BaLaAlS4 (P21/m)

The starting structure is a calculated one from the Alexandria database (agm005054658).

How was it computed?
We optimised the atoms and lattice with plane-wave r2SCAN in VASP, keeping the symmetry. We then ran the hybrid HSE06 (VASP) on the result. For comparison we relaxed it with PBEsol (VASP) and the machine-learned potential PET-MAD-S 1.6.

Computing times, on virtual CPUs of a shared Intel Xeon server
Method | k-points | One run
r2SCAN (VASP) | 4×4×3 | 4.1 min on 8 CPUs
PBEsol (VASP) | 4×4×3 | 4.6 min on 4 CPUs
MS2 (VASP) | 4×4×3 | 8 min on 4 CPUs
TM (VASP) | 4×4×3 | 7 min on 4 CPUs
M11 (VASP) | 2×2×2 | 13 min on 16 CPUs
HSE06 (VASP) | 2×2×2 | 3.2 min on 16 CPUs
PET-MAD-S 1.6 | n/a | under 1 s on 1 CPU
One run is the wall time to compute the 14-atom cell from scratch, at fixed geometry with those k-points, plus any analysis of its bands, orbitals and charges, which differs between methods.

The formation energy's elemental references include the S8 molecule.

Where are the atoms?
Monoclinic, P21/m (No. 11), with a = 6.688 Å, b = 6.710 Å, c = 8.551 Å, β = 107.9°
Al 2e (0.274, 3/4, 0.186)
S 2e (0.079, 3/4, 0.356), 2e (0.921, 1/4, 0.076), 4f (0.500, 0.004, 0.233)
Ba 2e (0.232, 1/4, 0.433)
La 2e (0.275, 1/4, 0.948)

Ba has 8 S at 3.12 to 3.51 Å; La has 6 S at 2.90 to 3.00 Å; Al has 4 S at 2.22 to 2.23 Å.

What is known of its stability?
At 0 K, PET-MAD-S 1.6 finds it unstable, with imaginary vibration at the zone centre (down to 38i cm⁻¹).

What does the calculation predict?
Property | r2SCAN | HSE06 | PBEsol | PET-MAD-S 1.6
Band gap (eV) | 2.21 | 2.71 | 1.54 | n/a
Formation energy (eV/atom) | −2.141 | n/a | −1.870 | −2.151
Volume per atom (Å³) | 26.09 | n/a | 24.91 | 26.16
Harmonic-mean electron mass (m_e) | 0.711 | n/a | 0.658 | n/a
Harmonic-mean hole mass (m_e) | 0.69 | n/a | 0.59 | n/a

In r2SCAN the gap is indirect; the valence edge is mainly S p. M11 typically makes a semiconductor's gap 4.2 eV too wide. The hybrid M11 in the program VASP disagrees on the band gap, giving 7.37 eV.